Relaxed structures: ZrRhAu

In ZrRhAu, one Rh atom in 9 was replaced by Mn or Cu. All runs used one cell of 27 atoms, in which the atoms and the lattice relaxed.

Mn substituting for Rh in ZrRhAu (I4mm), 1 in 9, spin-polarized, relaxed in r2SCAN:
{"group": "I4mm", "cell": {"a": 10.39, "c": 8.855}, "sites": [["Au", "2a", 0, 0, 0.9916], ["Au", "8c", 0.1621, 0.1621, 0.5094], ["Au", "8d", 0, 0.3386, 0.0128], ["Mn", "2a", 0, 0, 0.6623], ["Rh", "8c", 0.1672, 0.1672, 0.1839], ["Rh", "8d", 0, 0.3252, 0.693], ["Zr", "2a", 0, 0, 0.3142], ["Zr", "8c", 0.1724, 0.1724, 0.8408], ["Zr", "8d", 0, 0.3334, 0.3335]]}

Mn substituting for Rh in ZrRhAu (I4mm), 1 in 9, spin-polarized, relaxed in PBEsol:
{"group": "I4mm", "cell": {"a": 10.302, "c": 8.765}, "sites": [["Au", "2a", 0, 0, 0.9948], ["Au", "8c", 0.162, 0.162, 0.51], ["Au", "8d", 0, 0.3376, 0.0125], ["Mn", "2a", 0, 0, 0.6653], ["Rh", "8c", 0.1673, 0.1673, 0.1831], ["Rh", "8d", 0, 0.3273, 0.691], ["Zr", "2a", 0, 0, 0.318], ["Zr", "8c", 0.1713, 0.1713, 0.84], ["Zr", "8d", 0, 0.3334, 0.3343]]}

Cu substituting for Rh in ZrRhAu (I4mm), 1 in 9, relaxed in r2SCAN:
{"group": "I4mm", "cell": {"a": 10.363, "c": 8.822}, "sites": [["Au", "2a", 0, 0, 0.9944], ["Au", "8c", 0.1611, 0.1611, 0.5108], ["Au", "8d", 0, 0.3355, 0.0112], ["Cu", "2a", 0, 0, 0.6722], ["Rh", "8c", 0.1673, 0.1673, 0.1849], ["Rh", "8d", 0, 0.3297, 0.6907], ["Zr", "2a", 0, 0, 0.3221], ["Zr", "8c", 0.1705, 0.1705, 0.8366], ["Zr", "8d", 0, 0.3336, 0.3341]]}

Cu substituting for Rh in ZrRhAu (I4mm), 1 in 9, relaxed in PBEsol:
{"group": "I4mm", "cell": {"a": 10.286, "c": 8.737}, "sites": [["Au", "2a", 0, 0, 0.9957], ["Au", "8c", 0.1611, 0.1611, 0.5111], ["Au", "8d", 0, 0.3353, 0.0113], ["Cu", "2a", 0, 0, 0.6729], ["Rh", "8c", 0.1674, 0.1674, 0.1837], ["Rh", "8d", 0, 0.3305, 0.6894], ["Zr", "2a", 0, 0, 0.3231], ["Zr", "8c", 0.1703, 0.1703, 0.8373], ["Zr", "8d", 0, 0.3336, 0.3347]]}
